Orthorhombic Sn3GeSi2 from first principles

This crystal was derived from Sn3GeSi2 (I-4m2; itself made from Si by substitution) by rearranging the Si and Ge atoms into a pattern of space group C2221.

How was it computed?
Structure relaxed by HSE06 in the program VASP. Relaxed separately: r2SCAN (VASP), the machine-learned potential PET-OMat-S and SCAN (VASP).

Computing times, on virtual CPUs of a shared Intel Xeon server
Method | k-points | One run
HSE06 (VASP) | 3×3×3 | 7.8 min on 16 CPUs
r2SCAN (VASP) | 4×4×4 | 2.9 min on 4 CPUs
SCAN (VASP) | 4×4×4 | 3.6 min on 1 CPU
HSEsol (VASP) | 2×2×2 | 2.4 min on 8 CPUs
PET-OMat-S | n/a | under 1 s on 1 CPU
One run is the wall time to compute the 12-atom cell from scratch, at fixed geometry with those k-points, plus any analysis of its bands, orbitals and charges, which differs between methods. Semilocal runs correct the energies, forces and stresses of HSE06 (VASP) for a coarse k-mesh, and a single run's time leaves them out.

The HSE06 k-mesh is coarse, which can put its gap about 0.05 eV off.

Where are the atoms?
The crystal is orthorhombic, C2221 (No. 20), with a = 6.044 Å, b = 18.126 Å, c = 6.043 Å. Its sites are Si 4b (0, 0.7494, 1/4), 4b (0, 0.4165, 1/4); Ge 4b (0, 0.0841, 1/4); Sn 4a (0.745, 0, 0), 8c (0.247, 0.3323, 0.495).

What does the calculation predict?
Property | Method and value
Band gap (eV) | HSE06 gives 0.87, r2SCAN gives 0.54, SCAN gives 0.35
Formation energy (eV/atom) | HSE06 gives 0.111, r2SCAN gives 0.111, PET-OMat-S gives 0.113, SCAN gives 0.150
Volume per atom (Å³) | HSE06 gives 27.59, r2SCAN gives 27.68, PET-OMat-S gives 28.66, SCAN gives 27.73
Bulk modulus (GPa) | PET-OMat-S gives 48
Harmonic-mean electron mass (m_e) | SCAN gives 0.020
Harmonic-mean hole mass (m_e) | r2SCAN gives 0.07, SCAN gives 0.05

In HSE06 the gap is direct in this ordered cell; the valence edge is mainly Sn p and Si p; the conduction edge is mainly Sn s and Si s. r2SCAN-L in the program VASP has no result, as it failed a test of convergence.

What is known of its stability?
At 0 K, PET-OMat-S finds no imaginary vibration in a supercell of 48 atoms. In HSE06 it is unstable against its elements.